Relaxed structures: MgSiP2

In MgSiP2, one Mg atom in 10 was replaced by Be, Ag or In. All runs used one cell of 40 atoms, in which the atoms and the lattice relaxed.

MgSiP2 (I-42d), relaxed in r2SCAN+D3(BJ)-ATM:
{"group": "I-42d", "cell": {"a": 5.707, "c": 10.132}, "sites": [["Mg", "4a", 0, 0, 0], ["P", "8d", 0.2077, 0.25, 0.625], ["Si", "4b", 0, 0, 0.5]]}

Be substituting for Mg in MgSiP2 (I-42d), 1 in 10, relaxed in r2SCAN:
{"group": "I-4", "cell": {"a": 12.606, "c": 10.296}, "sites": [["Be", "2d", 0, 0.5, 0.75], ["Mg", "2a", 0, 0, 0], ["Mg", "8g", 0.0963, 0.1973, 0.2474], ["Mg", "8g", 0.0993, 0.6982, 0.5039], ["P", "8g", 0.0319, 0.858, 0.6267], ["P", "8g", 0.0366, 0.3485, 0.8639], ["P", "8g", 0.0573, 0.3648, 0.3731], ["P", "8g", 0.0719, 0.8419, 0.1201], ["P", "8g", 0.2353, 0.2579, 0.6244], ["Si", "2b", 0, 0, 0.5], ["Si", "2c", 0, 0.5, 0.25], ["Si", "8g", 0.1005, 0.6961, 0.997], ["Si", "8g", 0.1005, 0.2058, 0.7511]]}

Be substituting for Mg in MgSiP2 (I-42d), 1 in 10, relaxed in PBEsol:
{"group": "I-4", "cell": {"a": 12.604, "c": 10.223}, "sites": [["Be", "2a", 0, 0, 0], ["Mg", "2d", 0, 0.5, 0.75], ["Mg", "8g", 0.0955, 0.6966, 0.5032], ["Mg", "8g", 0.0995, 0.198, 0.2455], ["P", "8g", 0.0315, 0.3579, 0.123], ["P", "8g", 0.036, 0.8499, 0.8871], ["P", "8g", 0.0572, 0.8643, 0.3772], ["P", "8g", 0.0727, 0.3421, 0.6308], ["P", "8g", 0.2357, 0.7579, 0.1254], ["Si", "2b", 0, 0, 0.5], ["Si", "2c", 0, 0.5, 0.25], ["Si", "8g", 0.1005, 0.1957, 0.7533], ["Si", "8g", 0.1006, 0.7066, 0.9984]]}

Be substituting for Mg in MgSiP2 (I-42d), 1 in 10, relaxed in r2SCAN+D3(BJ)-ATM:
{"group": "I-4", "cell": {"a": 12.565, "c": 10.247}, "sites": [["Be", "2d", 0, 0.5, 0.75], ["Mg", "2b", 0, 0, 0.5], ["Mg", "8g", 0.0962, 0.1972, 0.2527], ["Mg", "8g", 0.0994, 0.6982, 0.9961], ["P", "8g", 0.032, 0.8579, 0.8732], ["P", "8g", 0.0366, 0.3489, 0.6362], ["P", "8g", 0.0572, 0.3645, 0.1269], ["P", "8g", 0.0718, 0.842, 0.38], ["P", "8g", 0.2355, 0.2578, 0.8755], ["Si", "2a", 0, 0, 0], ["Si", "2c", 0, 0.5, 0.25], ["Si", "8g", 0.1005, 0.696, 0.503], ["Si", "8g", 0.1005, 0.2059, 0.7488]]}

Ag substituting for Mg in MgSiP2 (I-42d), 1 in 10, relaxed in r2SCAN:
{"group": "I-4", "cell": {"a": 12.82, "c": 10.104}, "sites": [["Ag", "2d", 0, 0.5, 0.75], ["Mg", "2b", 0, 0, 0.5], ["Mg", "8g", 0.0978, 0.6979, 0.9944], ["Mg", "8g", 0.1002, 0.2012, 0.25], ["P", "8g", 0.0329, 0.8596, 0.8738], ["P", "8g", 0.041, 0.3328, 0.6318], ["P", "8g", 0.0585, 0.3675, 0.1239], ["P", "8g", 0.0658, 0.84, 0.3774], ["P", "8g", 0.2337, 0.256, 0.8767], ["Si", "2a", 0, 0, 0], ["Si", "2c", 0, 0.5, 0.25], ["Si", "8g", 0.1003, 0.6991, 0.5034], ["Si", "8g", 0.1012, 0.1977, 0.7504]]}

Ag substituting for Mg in MgSiP2 (I-42d), 1 in 10, relaxed in PBEsol:
{"group": "I-4", "cell": {"a": 12.827, "c": 10.002}, "sites": [["Ag", "2d", 0, 0.5, 0.75], ["Mg", "2b", 0, 0, 0.5], ["Mg", "8g", 0.0974, 0.6976, 0.9931], ["Mg", "8g", 0.1, 0.2012, 0.2511], ["P", "8g", 0.033, 0.8598, 0.8731], ["P", "8g", 0.0403, 0.3343, 0.6332], ["P", "8g", 0.0584, 0.3671, 0.1242], ["P", "8g", 0.0662, 0.84, 0.3786], ["P", "8g", 0.2337, 0.2554, 0.8771], ["Si", "2a", 0, 0, 0], ["Si", "2c", 0, 0.5, 0.25], ["Si", "8g", 0.1006, 0.6986, 0.5038], ["Si", "8g", 0.1012, 0.1979, 0.75]]}

Ag substituting for Mg in MgSiP2 (I-42d), 1 in 10, relaxed in r2SCAN+D3(BJ)-ATM:
{"group": "I-4", "cell": {"a": 12.784, "c": 10.042}, "sites": [["Ag", "2d", 0, 0.5, 0.75], ["Mg", "2b", 0, 0, 0.5], ["Mg", "8g", 0.0977, 0.6978, 0.9937], ["Mg", "8g", 0.1002, 0.2014, 0.2504], ["P", "8g", 0.0332, 0.8597, 0.8736], ["P", "8g", 0.041, 0.3329, 0.6319], ["P", "8g", 0.0583, 0.3673, 0.1238], ["P", "8g", 0.0656, 0.8401, 0.3778], ["P", "8g", 0.2338, 0.2556, 0.8768], ["Si", "2a", 0, 0, 0], ["Si", "2c", 0, 0.5, 0.25], ["Si", "8g", 0.1005, 0.699, 0.5035], ["Si", "8g", 0.1012, 0.1974, 0.7504]]}

In substituting for Mg in MgSiP2 (I-42d), 1 in 10, relaxed in r2SCAN:
{"group": "I-4", "cell": {"a": 12.76, "c": 10.253}, "sites": [["In", "2d", 0, 0.5, 0.75], ["Mg", "2b", 0, 0, 0.5], ["Mg", "8g", 0.0989, 0.199, 0.2511], ["Mg", "8g", 0.0997, 0.703, 0.0033], ["P", "8g", 0.0332, 0.8587, 0.8746], ["P", "8g", 0.0432, 0.3326, 0.6205], ["P", "8g", 0.0577, 0.3661, 0.1265], ["P", "8g", 0.0685, 0.8418, 0.3763], ["P", "8g", 0.2331, 0.2596, 0.8737], ["Si", "2a", 0, 0, 0], ["Si", "2c", 0, 0.5, 0.25], ["Si", "8g", 0.1001, 0.2, 0.7513], ["Si", "8g", 0.1021, 0.6988, 0.4979]]}

In substituting for Mg in MgSiP2 (I-42d), 1 in 10, relaxed in PBEsol:
{"group": "I-4", "cell": {"a": 12.785, "c": 10.13}, "sites": [["In", "2d", 0, 0.5, 0.75], ["Mg", "2b", 0, 0, 0.5], ["Mg", "8g", 0.0984, 0.1987, 0.2516], ["Mg", "8g", 0.0998, 0.7034, 0.004], ["P", "8g", 0.0332, 0.8586, 0.8745], ["P", "8g", 0.0433, 0.3331, 0.6197], ["P", "8g", 0.0576, 0.3658, 0.1271], ["P", "8g", 0.0689, 0.842, 0.3767], ["P", "8g", 0.2331, 0.2599, 0.8731], ["Si", "2a", 0, 0, 0], ["Si", "2c", 0, 0.5, 0.25], ["Si", "8g", 0.0999, 0.2005, 0.7509], ["Si", "8g", 0.1022, 0.6985, 0.4979]]}

In substituting for Mg in MgSiP2 (I-42d), 1 in 10, relaxed in r2SCAN+D3(BJ)-ATM:
{"group": "I-4", "cell": {"a": 12.726, "c": 10.189}, "sites": [["In", "2d", 0, 0.5, 0.75], ["Mg", "2b", 0, 0, 0.5], ["Mg", "8g", 0.0988, 0.199, 0.2512], ["Mg", "8g", 0.0998, 0.7031, 0.0035], ["P", "8g", 0.0334, 0.8586, 0.8746], ["P", "8g", 0.0433, 0.3327, 0.6202], ["P", "8g", 0.0575, 0.3659, 0.1266], ["P", "8g", 0.0683, 0.842, 0.3763], ["P", "8g", 0.2332, 0.2596, 0.8735], ["Si", "2a", 0, 0, 0], ["Si", "2c", 0, 0.5, 0.25], ["Si", "8g", 0.1, 0.2001, 0.7512], ["Si", "8g", 0.1021, 0.6987, 0.4978]]}
